Computed properties of TlIn2H3F6 (C2/m)

This crystal was built from TlHF2 (R-3m) by replacing 66.7% of the Tl by In in an ordered pattern.

How was it computed?
The DFT code relaxed the cell in PBEsol, with the DFT code's soft PAW datasets, plane waves to 420 eV, Gaussian smearing of 0.02 eV. That geometry also served for the hybrid HSE06 and the hybrid HISS.

Computing times, on virtual CPUs of a shared AMD EPYC server
Method | k-points | One run
PBEsol | 5×5×5 | 42 s on 1 CPU
r2SCAN | 5×5×5 | 40 s on 1 CPU
HSE06 | 3×3×3 | 52 s on 1 CPU
HISS | 3×3×3 | 56 s on 1 CPU
One run is the wall time to compute the 12-atom cell from scratch, at fixed geometry with those k-points, plus any analysis of its bands, orbitals and charges, which differs between methods.

A machine-learned potential finds that this structure, once disturbed, distorts and gains at least 15 meV per atom. Spin-orbit coupling is left out of the properties listed below, though the crystal holds Tl. HISS is a doubly range-separated hybrid on PBE, with exact exchange only at middle range.

Where are the atoms?
The crystal is monoclinic (C2/m). Its primitive cell in fractional coordinates:
a, b, c = 5.482, 6.9, 7.286 Å; α, β, γ = 110.57°, 77.14°, 71.06°
H 0.0034 0.4966 0.9933
H 0.3333 0.1667 0.3333
H 0.6633 0.8367 0.6734
F 0.849 0.4176 0.9938
F 0.1732 0.0935 0.3333
F 0.5095 0.757 0.6728
F 0.1571 0.5763 0.9938
F 0.4934 0.2398 0.3333
F 0.8176 0.9158 0.6728
In 0 0 0
In 0.6666 0.3334 0.6667
Tl 0.3333 0.6667 0.3333

Tl has 6 F at 2.79 Å; In has 6 F at 2.74 to 2.75 Å.

What is known of its stability?
At 0 K, PBEsol finds it unstable, with imaginary vibration at the zone centre (down to 69i cm⁻¹).

What does the calculation predict?
Band gap (eV): PBEsol gives 2.43, HSE06 gives 3.24, HISS gives 3.46
Formation energy (eV/atom): PBEsol gives −1.643
Volume per atom (Å³): PBEsol gives 18.81
Harmonic-mean electron mass (m_e): PBEsol gives 0.579
Mean electronic permittivity: PBEsol gives 2.74

In PBEsol the gap is direct in this ordered cell; the valence edge is mainly In s and F p; the conduction edge is mainly In p and Tl p.